Relaxed structures: LiNO3

In LiNO3, every N atom was replaced by P or As. Each began in the structure of LiNO3, and the atoms and the lattice relaxed within its symmetry.

LiNO3 (R-3c), relaxed in RPBE (Quantum ESPRESSO):
{"group": "R-3c", "cell": {"a": 4.853, "c": 16.089}, "sites": [["Li", "6b", 0, 0, 0], ["N", "6a", 0, 0, 0.25], ["O", "18e", 0, 0.2609, 0.25]]}

LiPO3 (R-3c), relaxed in PBEsol (VASP):
{"group": "R-3c", "cell": {"a": 4.96, "c": 14.931}, "sites": [["Li", "6b", 0, 0, 0], ["O", "18e", 0, 0.301, 0.75], ["P", "6a", 0, 0, 0.25]]}

LiAsO3 (R-3c), relaxed in RPBE (Quantum ESPRESSO):
{"group": "R-3c", "cell": {"a": 5.337, "c": 15.916}, "sites": [["As", "6a", 0, 0, 0.25], ["Li", "6b", 0, 0, 0], ["O", "18e", 0, 0.3153, 0.25]]}
